Relaxed structures: PbCdSn2Te4

In PbCdSn2Te4, every Te atom was replaced by S or Se. Each began in the structure of PbCdSn2Te4, and the atoms and the lattice relaxed within its symmetry.

PbCdSn2Te4 (P2/m), relaxed in LAK (VASP):
{"group": "P2/m", "cell": {"a": 7.949, "b": 4.609, "c": 7.985, "beta": 109.47}, "sites": [["Cd", "1f", 0, 0.5, 0.5], ["Pb", "1a", 0, 0, 0], ["Sn", "1e", 0.5, 0.5, 0], ["Sn", "1g", 0.5, 0, 0.5], ["Te", "2m", 0.2437, 0, 0.7382], ["Te", "2n", 0.2507, 0.5, 0.2602]]}

PbCdSn2Te4 (P2/m), relaxed in HISS (our DFT code):
{"group": "P2/m", "cell": {"a": 7.702, "b": 4.472, "c": 7.753, "beta": 109.71}, "sites": [["Cd", "1f", 0, 0.5, 0.5], ["Pb", "1a", 0, 0, 0], ["Sn", "1e", 0.5, 0.5, 0], ["Sn", "1g", 0.5, 0, 0.5], ["Te", "2m", 0.2434, 0, 0.7381], ["Te", "2n", 0.2513, 0.5, 0.2595]]}

PbCdSn2Te4 (P2/m), relaxed in LDA (CP2K):
{"group": "P2/m", "cell": {"a": 7.569, "b": 4.406, "c": 7.62, "beta": 109.64}, "sites": [["Cd", "1f", 0, 0.5, 0.5], ["Pb", "1a", 0, 0, 0], ["Sn", "1e", 0.5, 0.5, 0], ["Sn", "1g", 0.5, 0, 0.5], ["Te", "2m", 0.2428, 0, 0.7387], ["Te", "2n", 0.2494, 0.5, 0.2586]]}

PbCdSn2S4 (P2/m), unstable to distortion according to a learned potential, relaxed in LAK (VASP):
{"group": "P2/m", "cell": {"a": 7.212, "b": 4.17, "c": 7.24, "beta": 109.39}, "sites": [["Cd", "1f", 0, 0.5, 0.5], ["Pb", "1a", 0, 0, 0], ["S", "2m", 0.2398, 0, 0.7346], ["S", "2n", 0.2486, 0.5, 0.2619], ["Sn", "1e", 0.5, 0.5, 0], ["Sn", "1g", 0.5, 0, 0.5]]}

PbCdSn2S4 (P2/m), unstable to distortion according to a learned potential, relaxed in LDA (CP2K):
{"group": "P2/m", "cell": {"a": 6.9, "b": 4.005, "c": 6.941, "beta": 109.64}, "sites": [["Cd", "1f", 0, 0.5, 0.5], ["Pb", "1a", 0, 0, 0], ["S", "2m", 0.2414, 0, 0.7361], ["S", "2n", 0.2505, 0.5, 0.2602], ["Sn", "1e", 0.5, 0.5, 0], ["Sn", "1g", 0.5, 0, 0.5]]}

PbCdSn2Se4 (P2/m), relaxed in BEEF-vdW (VASP):
{"group": "P2/m", "cell": {"a": 7.448, "b": 4.311, "c": 7.47, "beta": 109.51}, "sites": [["Cd", "1f", 0, 0.5, 0.5], ["Pb", "1a", 0, 0, 0], ["Se", "2m", 0.2421, 0, 0.7372], ["Se", "2n", 0.2501, 0.5, 0.2599], ["Sn", "1e", 0.5, 0.5, 0], ["Sn", "1g", 0.5, 0, 0.5]]}

PbCdSn2Se4 (P2/m), relaxed in LAK (VASP):
{"group": "P2/m", "cell": {"a": 7.49, "b": 4.346, "c": 7.516, "beta": 109.62}, "sites": [["Cd", "1f", 0, 0.5, 0.5], ["Pb", "1a", 0, 0, 0], ["Se", "2m", 0.2408, 0, 0.7356], ["Se", "2n", 0.2493, 0.5, 0.2611], ["Sn", "1e", 0.5, 0.5, 0], ["Sn", "1g", 0.5, 0, 0.5]]}

PbCdSn2Se4 (P2/m), relaxed in HISS (our DFT code):
{"group": "P2/m", "cell": {"a": 7.284, "b": 4.216, "c": 7.324, "beta": 109.61}, "sites": [["Cd", "1f", 0, 0.5, 0.5], ["Pb", "1a", 0, 0, 0], ["Se", "2m", 0.2409, 0, 0.7356], ["Se", "2n", 0.2506, 0.5, 0.2602], ["Sn", "1e", 0.5, 0.5, 0], ["Sn", "1g", 0.5, 0, 0.5]]}

PbCdSn2Se4 (P2/m), relaxed in LDA (CP2K):
{"group": "P2/m", "cell": {"a": 7.148, "b": 4.151, "c": 7.189, "beta": 109.56}, "sites": [["Cd", "1f", 0, 0.5, 0.5], ["Pb", "1a", 0, 0, 0], ["Se", "2m", 0.2415, 0, 0.7371], ["Se", "2n", 0.2493, 0.5, 0.2594], ["Sn", "1e", 0.5, 0.5, 0], ["Sn", "1g", 0.5, 0, 0.5]]}
